Relaxed structures: KTaAs2

In KTaAs2, every K atom was replaced by Na, Rb or Cs. Each began in the structure of KTaAs2, and the atoms and the lattice relaxed within its symmetry.

KTaAs2 (I-42d), relaxed in LDA (VASP):
{"group": "I-42d", "cell": {"a": 6.975, "c": 10.482}, "sites": [["As", "8d", 0.1513, 0.75, 0.625], ["K", "4a", 0, 0, 0], ["Ta", "4b", 0, 0, 0.5]]}

KTaAs2 (I-42d), relaxed in rSCAN (VASP):
{"group": "I-42d", "cell": {"a": 7.129, "c": 10.656}, "sites": [["As", "8d", 0.1417, 0.75, 0.625], ["K", "4a", 0, 0, 0], ["Ta", "4b", 0, 0, 0.5]]}

KTaAs2 (I-42d), relaxed in HSEsol (VASP):
{"group": "I-42d", "cell": {"a": 7.055, "c": 10.611}, "sites": [["As", "8d", 0.1416, 0.75, 0.625], ["K", "4a", 0, 0, 0], ["Ta", "4b", 0, 0, 0.5]]}

NaTaAs2 (I-42d), relaxed in PBEsol (our DFT code):
{"group": "I-42d", "cell": {"a": 6.555, "c": 10.77}, "sites": [["As", "8d", 0.185, 0.75, 0.625], ["Na", "4a", 0, 0, 0], ["Ta", "4b", 0, 0, 0.5]]}

NaTaAs2 (I-42d), relaxed in r2SCAN (our DFT code):
{"group": "I-42d", "cell": {"a": 6.571, "c": 10.862}, "sites": [["As", "8d", 0.1846, 0.75, 0.625], ["Na", "4a", 0, 0, 0], ["Ta", "4b", 0, 0, 0.5]]}

NaTaAs2 (I-42d), relaxed in rSCAN (VASP):
{"group": "I-42d", "cell": {"a": 6.564, "c": 10.899}, "sites": [["As", "8d", 0.1846, 0.75, 0.625], ["Na", "4a", 0, 0, 0], ["Ta", "4b", 0, 0, 0.5]]}

NaTaAs2 (I-42d), relaxed in HSEsol (VASP):
{"group": "I-42d", "cell": {"a": 6.542, "c": 10.707}, "sites": [["As", "8d", 0.1839, 0.75, 0.625], ["Na", "4a", 0, 0, 0], ["Ta", "4b", 0, 0, 0.5]]}

RbTaAs2 (I-42d), relaxed in PBEsol (our DFT code):
{"group": "I-42d", "cell": {"a": 7.241, "c": 10.718}, "sites": [["As", "8d", 0.1252, 0.75, 0.625], ["Rb", "4a", 0, 0, 0], ["Ta", "4b", 0, 0, 0.5]]}

RbTaAs2 (I-42d), relaxed in r2SCAN (our DFT code):
{"group": "I-42d", "cell": {"a": 7.331, "c": 10.611}, "sites": [["As", "8d", 0.1235, 0.75, 0.625], ["Rb", "4a", 0, 0, 0], ["Ta", "4b", 0, 0, 0.5]]}

RbTaAs2 (I-42d), relaxed in rSCAN (VASP):
{"group": "I-42d", "cell": {"a": 7.327, "c": 10.675}, "sites": [["As", "8d", 0.1225, 0.75, 0.625], ["Rb", "4a", 0, 0, 0], ["Ta", "4b", 0, 0, 0.5]]}

RbTaAs2 (I-42d), relaxed in HSEsol (VASP):
{"group": "I-42d", "cell": {"a": 7.235, "c": 10.645}, "sites": [["As", "8d", 0.1233, 0.75, 0.625], ["Rb", "4a", 0, 0, 0], ["Ta", "4b", 0, 0, 0.5]]}

CsTaAs2 (I-42d), unstable to distortion according to a learned potential, relaxed in PBEsol (our DFT code):
{"group": "I-42d", "cell": {"a": 7.449, "c": 10.734}, "sites": [["As", "8d", 0.1023, 0.75, 0.625], ["Cs", "4a", 0, 0, 0], ["Ta", "4b", 0, 0, 0.5]]}

CsTaAs2 (I-42d), unstable to distortion according to a learned potential, relaxed in r2SCAN (our DFT code):
{"group": "I-42d", "cell": {"a": 7.545, "c": 10.709}, "sites": [["As", "8d", 0.0971, 0.75, 0.625], ["Cs", "4a", 0, 0, 0], ["Ta", "4b", 0, 0, 0.5]]}

CsTaAs2 (I-42d), unstable to distortion according to a learned potential, relaxed in LDA (VASP):
{"group": "I-42d", "cell": {"a": 7.382, "c": 10.431}, "sites": [["As", "8d", 0.1131, 0.75, 0.625], ["Cs", "4a", 0, 0, 0], ["Ta", "4b", 0, 0, 0.5]]}

CsTaAs2 (I-42d), unstable to distortion according to a learned potential, relaxed in rSCAN (VASP):
{"group": "I-42d", "cell": {"a": 7.548, "c": 10.761}, "sites": [["As", "8d", 0.0955, 0.75, 0.625], ["Cs", "4a", 0, 0, 0], ["Ta", "4b", 0, 0, 0.5]]}

CsTaAs2 (I-42d), unstable to distortion according to a learned potential, relaxed in HSEsol (VASP):
{"group": "I-42d", "cell": {"a": 7.442, "c": 10.697}, "sites": [["As", "8d", 0.0989, 0.75, 0.625], ["Cs", "4a", 0, 0, 0], ["Ta", "4b", 0, 0, 0.5]]}

RbTaAs2 (I-42d), held on the lattice of KTaAs2, relaxed in HSE06 (our DFT code):
{"group": "I-42d", "cell": {"a": 7.122, "c": 10.767}, "sites": [["As", "8d", 0.1327, 0.75, 0.625], ["Rb", "4a", 0, 0, 0], ["Ta", "4b", 0, 0, 0.5]]}

RbTaAs2 (I-42d), held on the lattice of KTaAs2, relaxed in PBEsol (our DFT code):
{"group": "I-42d", "cell": {"a": 7.059, "c": 10.679}, "sites": [["As", "8d", 0.1376, 0.75, 0.625], ["Rb", "4a", 0, 0, 0], ["Ta", "4b", 0, 0, 0.5]]}

RbTaAs2 (I-42d), held on the lattice of KTaAs2, relaxed in r2SCAN (our DFT code):
{"group": "I-42d", "cell": {"a": 7.133, "c": 10.596}, "sites": [["As", "8d", 0.1358, 0.75, 0.625], ["Rb", "4a", 0, 0, 0], ["Ta", "4b", 0, 0, 0.5]]}

RbTaAs2 (I-42d), held on the lattice of KTaAs2, relaxed in rSCAN (VASP):
{"group": "I-42d", "cell": {"a": 7.129, "c": 10.655}, "sites": [["As", "8d", 0.1351, 0.75, 0.625], ["Rb", "4a", 0, 0, 0], ["Ta", "4b", 0, 0, 0.5]]}

RbTaAs2 (I-42d), held on the lattice of KTaAs2, relaxed in HSEsol (VASP):
{"group": "I-42d", "cell": {"a": 7.06, "c": 10.571}, "sites": [["As", "8d", 0.1361, 0.75, 0.625], ["Rb", "4a", 0, 0, 0], ["Ta", "4b", 0, 0, 0.5]]}
